AgCuSn8 (C222)

This crystal was derived from AuCuSn8 (C2; itself made from AuSn4 by substitution) by replacing Au by Ag.

Structure relaxed by PBE in our DFT code. Relaxed separately: the machine-learned potential PET-MAD-S 1.6, r2SCAN (our DFT code) and AM05 (VASP).

Computing times, on virtual CPUs of a shared Intel Xeon (Granite Rapids) server
Method | k-points | One run
PBE (our DFT code) | 5×5×5 | 2.4 min on 1 CPU
AM05 (VASP) | 5×5×5 | not given
r2SCAN (our DFT code) | 5×5×5 | 96 s on 1 CPU
PET-MAD-S 1.6 | n/a | under 1 s on 1 CPU
One run is the wall time to compute the 10-atom cell from scratch, at fixed geometry with those k-points, plus any analysis of its bands, orbitals and charges, which differs between methods.

The density of states is a broadened average over interpolated bands, and can be 20% or more from the value at the Fermi level itself.

The crystal is orthorhombic (C222). Its primitive cell in extended XYZ format, in Å:
10
Lattice="3.3291 -5.8626 0 3.3291 5.8626 0 0 0 6.554" pbc="T T T"
Cu 3.329 5.768 0
Sn 4.496 1.385 5.507
Sn 2.162 1.385 1.047
Sn 1.051 1.411 4.449
Sn 5.607 1.411 2.105
Sn 5.607 -1.6 4.449
Sn 1.051 -1.6 2.105
Sn 2.162 -1.573 5.507
Sn 4.496 -1.573 1.047
Ag 3.329 -0.094 3.277

Formation energy (eV/atom): PBE gives 0.026, PET-MAD-S 1.6 gives 0.143, r2SCAN gives 0.134, AM05 gives −0.022
Volume per atom (Å³): PBE gives 25.58, PET-MAD-S 1.6 gives 24.89, r2SCAN gives 24.80, AM05 gives 24.09
Bulk modulus (GPa): PET-MAD-S 1.6 gives 52
Density of states at E_F (states/eV per atom): PBE gives 0.44, r2SCAN gives 0.40, AM05 gives 0.42

It has no band gap in PBE, and the states at the Fermi level are mainly Sn p.

At 0 K, PET-MAD-S 1.6 finds no imaginary vibration in a supercell of 80 atoms. In PBE it is unstable against its elements.